Relaxed structures: Hf2NbSb

The amount of Ta in Hf2NbSb was varied, by putting it in place of one Nb atom in cells of 32 and 16 atoms. In each cell the atoms and the lattice relaxed.

Ta substituting for Nb in Hf2NbSb (P4/mmm), 12.5% Ta, relaxed in r2SCAN:
{"group": "I4/mmm", "cell": {"a": 10.276, "c": 12.498}, "sites": [["Hf", "16n", 0, 0.2499, 0.3778], ["Hf", "16n", 0, 0.2502, 0.1228], ["Nb", "2b", 0, 0, 0.5], ["Nb", "4c", 0, 0.5, 0], ["Nb", "8h", 0.2493, 0.2493, 0], ["Sb", "4d", 0, 0.5, 0.25], ["Sb", "4e", 0, 0, 0.2499], ["Sb", "8f", 0.25, 0.25, 0.25], ["Ta", "2a", 0, 0, 0]]}

Ta substituting for Nb in Hf2NbSb (P4/mmm), 12.5% Ta, relaxed in PBEsol:
{"group": "I4/mmm", "cell": {"a": 10.182, "c": 12.392}, "sites": [["Hf", "16n", 0, 0.2499, 0.3781], ["Hf", "16n", 0, 0.2503, 0.1226], ["Nb", "2b", 0, 0, 0.5], ["Nb", "4c", 0, 0.5, 0], ["Nb", "8h", 0.2493, 0.2493, 0], ["Sb", "4d", 0, 0.5, 0.25], ["Sb", "4e", 0, 0, 0.2501], ["Sb", "8f", 0.25, 0.25, 0.25], ["Ta", "2a", 0, 0, 0]]}

Ta substituting for Nb in Hf2NbSb (P4/mmm), 12.5% Ta, relaxed in HSE06:
{"group": "I4/mmm", "cell": {"a": 10.263, "c": 12.507}, "sites": [["Hf", "16n", 0, 0.2499, 0.378], ["Hf", "16n", 0, 0.2504, 0.1228], ["Nb", "2b", 0, 0, 0.5], ["Nb", "4c", 0, 0.5, 0], ["Nb", "8h", 0.2492, 0.2492, 0], ["Sb", "4d", 0, 0.5, 0.25], ["Sb", "4e", 0, 0, 0.2499], ["Sb", "8f", 0.25, 0.25, 0.25], ["Ta", "2a", 0, 0, 0]]}

Ta substituting for Nb in Hf2NbSb (P4/mmm), 25% Ta, relaxed in r2SCAN:
{"group": "I4/mmm", "cell": {"a": 7.263, "c": 12.49}, "sites": [["Hf", "16m", 0.2498, 0.2498, 0.1226], ["Nb", "2a", 0, 0, 0], ["Nb", "4c", 0, 0.5, 0], ["Sb", "4d", 0, 0.5, 0.25], ["Sb", "4e", 0, 0, 0.2505], ["Ta", "2b", 0, 0, 0.5]]}

Ta substituting for Nb in Hf2NbSb (P4/mmm), 25% Ta, relaxed in PBEsol:
{"group": "I4/mmm", "cell": {"a": 7.198, "c": 12.384}, "sites": [["Hf", "16m", 0.2498, 0.2498, 0.1223], ["Nb", "2a", 0, 0, 0], ["Nb", "4c", 0, 0.5, 0], ["Sb", "4d", 0, 0.5, 0.25], ["Sb", "4e", 0, 0, 0.2503], ["Ta", "2b", 0, 0, 0.5]]}

Ta substituting for Nb in Hf2NbSb (P4/mmm), 25% Ta, relaxed in HSE06:
{"group": "I4/mmm", "cell": {"a": 7.254, "c": 12.502}, "sites": [["Hf", "16m", 0.2495, 0.2495, 0.1227], ["Nb", "2a", 0, 0, 0], ["Nb", "4c", 0, 0.5, 0], ["Sb", "4d", 0, 0.5, 0.25], ["Sb", "4e", 0, 0, 0.2507], ["Ta", "2b", 0, 0, 0.5]]}
